Computed properties of MgHfPtPd (F-43m)

The starting structure is a calculated one from the Alexandria database (agm001909993).

How was it computed?
Our DFT code relaxed the cell in r2SCAN, with our DFT code's soft PAW datasets, plane waves to 500 eV, Gaussian smearing of 0.1 eV. A copy was also relaxed with PBEsol (our DFT code).

Computing times, on virtual CPUs of a shared AMD EPYC server
Method | k-points | One run
r2SCAN (our DFT code) | 10×10×10 | 39 s on 1 CPU
r2SCAN (VASP) | 10×10×10 | not given
PBEsol (our DFT code) | 10×10×10 | 19 s on 1 CPU
TM (VASP) | 10×10×10 | not given
r2SCAN+D3(BJ)-ATM (our DFT code) | 10×10×10 | 19 s on 1 CPU
HSE06 (our DFT code) | 8×8×8 | 40 s on 4 CPUs
RPA@r2SCAN (VASP) | n/a | not given
PBEsol+DMFT (w2dynamics) | 16×16×16 | not given
One run is the wall time to compute the 4-atom cell from scratch, at fixed geometry with those k-points, plus any analysis of its bands, orbitals and charges, which differs between methods. The RPA's time for a cell covers about twenty starts of its program, on the primitive cell and several k-meshes, which count as one run. DMFT's k-points and times are for primitive cells, which can have fewer atoms, and one run covers its bands and all the iterations of its loop.

The plasma energy is the unscreened one, from the bands' slopes on the Fermi surface, which was sampled on a fine grid of its own, and not on the k-mesh. It is not the plasmon's energy, which is shifted by transitions between bands. Among metals that have been measured, Drude fits to optical data mostly come within 10% of such values for simple and noble metals. They are up to about 40% lower for transition metals and their compounds, and lower still for strongly correlated ones. Spin-orbit coupling can matter with Hf and Pt: in tests on metals with 5d elements, it lowered the plasma energy by 5% typically and 17% at most. The product ρλ of resistivity and mean free path follows from the Fermi surface alone, which was sampled on a fine grid of its own, and not on the k-mesh. It assumes one mean free path λ for all electrons, and gives neither ρ nor λ by itself. The smaller it is, the less resistivity a thin film's or wire's surfaces add. As a guide to real films it is rough: among metals that have been measured, fits to resistivity against thickness match it for some, and are larger for most, at times tenfold. Spin-orbit coupling can matter with Hf and Pt: in tests on W and Pt, it raised ρλ by 10 to 25%.

Where are the atoms?
The crystal is cubic (F-43m). Its primitive cell in POSCAR format:
MgHfPtPd
1.0
0 3.2359 3.2359
3.2359 0 3.2359
3.2359 3.2359 0
Mg Pd Hf Pt
1 1 1 1
Direct
0 0 0
0.75 0.75 0.75
0.5 0.5 0.5
0.25 0.25 0.25

What is known of its stability?
At 0 K, PBEsol finds an imaginary vibration in a supercell of 500 atoms, which may only come from too few k-points. The RPA's numerical error is about 5 meV per atom in a crystal with a clear gap and 15 in one without, or at times three times that, so it doesn't resolve smaller differences. In RPA@r2SCAN (VASP), at the r2SCAN geometry, this crystal's formation energy from the elements is −0.877 eV/atom.

What does the calculation predict?
Method | Formation energy (eV/atom) | Volume per atom (Å³) | Drude plasma energy (mean over directions), in eV | Resistivity times mean free path, ρλ (mean over directions), in 10⁻¹⁶ Ω m²
r2SCAN | −0.921 | 16.94 | 5.86 | 9.9
PBEsol | −0.864 | 16.70 | 5.71 | 9.7

It has no band gap in r2SCAN. It has none in HSE06 either. Local-orbital optB88-vdW in the program CP2K has no result, as it failed a test of convergence. Dynamical mean-field theory (PBEsol+DMFT in w2dynamics; U = 5.1 eV and J = 0.7 eV on Pd d) describes the paramagnet at 600 K. Such results depend on U and J. The paramagnet is a Fermi liquid. It has a mass enhancement of 1.0 and no large unscreened d moment.